Crystal record: CuCrP2O7 (C2)

The starting structure is that of Cu2P2O7 (C2), with the Cu on one of its sites replaced by Cr.

Method
VASP relaxed the atoms and the lattice in PBE+U, with PBE PAW potentials (O, P, Cr_pv, Cu), a 520 eV cutoff, Gaussian smearing of 0.05 eV, U = 3.7 eV on Cr d and 5×5×5 k-points along the computed cell's own vectors. r2SCAN was run once at that geometry, with no U, from the same starting spins. Its potential for Cr has the 3p shell in the core. The spins are collinear and spin–orbit coupling is left out, so no moment has an orbital part. An atom's moment is the part within a sphere round it, so the atoms' moments needn't add up to the cell's. In a test, such moments on V to Ni lay typically 0.2 to 0.4 μB from measured ordered moments. In a test, a search of spin orders like the one below ended with antiparallel spins for three in four known antiferromagnets, and with parallel ones for seven in eight ferromagnets.

Computing times, on virtual CPUs of a shared Intel Xeon server
Method | k-points | Work | Runs | Total CPU time
PBE+U (VASP) | 5×5×5 | 1 cell of 11 atoms, relaxed | 9 | 8.8 h
r2SCAN (VASP) | 5×5×5 | 1 cell of 11 atoms, fixed geometry | 1 | 82 min
A total includes any relaxation, mostly from another method's geometry, and further runs for band edges, spin states, other properties or references, whose cells and meshes can differ.

In a metal, r2SCAN tends to overstate moments. The PBE+U formation energy is against the pure elements, each relaxed by the same method but with no U on Cr. It includes the fitted corrections of Wang et al. (2021) that the Materials Project uses: −0.687 eV for each O and −1.999 eV for each Cr. In a test on known compounds, such values lay typically 0.05 eV per atom from measured enthalpies, and over 0.18 in one case of ten. It doesn't show whether the crystal is stable against other compounds.

Structure
The crystal is monoclinic, C2 (No. 5), with a = 6.701 Å, b = 8.278 Å, c = 4.564 Å, β = 104.0°. These and the sites are of the conventional cell, and the computed one has 11 atoms.

Element | Site | Position | Spin moment in PBE+U (μB) | Spin moment in r2SCAN (μB)
O | 4c | 0.1307, 0.5046, 0.2888 | −0.02 | −0.01
O | 4c | 0.2463, 0.8548, 0.1997 | −0.02 | −0.01
O | 4c | 0.1640, 0.1548, 0.2609 | 0.00 | 0.00
O | 2b | 0, 0.9238, 1/2 | 0.00 | 0.00
P | 4c | 0.2964, 0.4911, 0.5896 | 0.00 | 0.01
Cr | 2a | 0, 0.3273, 0 | 3.13 | 3.07
Cu | 2a | 0, 0.7056, 0 | −0.17 | −0.17

Results
Net spin moment of the 11-atom cell: PBE+U gives 3.00 μB, r2SCAN gives 3.00 μB
Formation energy: PBE+U gives −2.305 eV/atom
Volume: PBE+U gives 11.17 Å³ per atom

In PBE+U the state given has parallel spins, and no gap or one of under 0.1 eV. Its spins started with sizes of 4 μB on Cr and 1 μB on Cu. The crystal was first relaxed from a start with parallel spins, and two other patterns of signs were then tried at that geometry. The first state is the one given. The nearest other had antiparallel spins that cancel, and lay 1 meV per atom of Cr above it. So small a difference leaves the true order open. The relaxation kept the symmetry of the atoms and their starting spins. Any distortions of under 0.02 Å were then averaged out.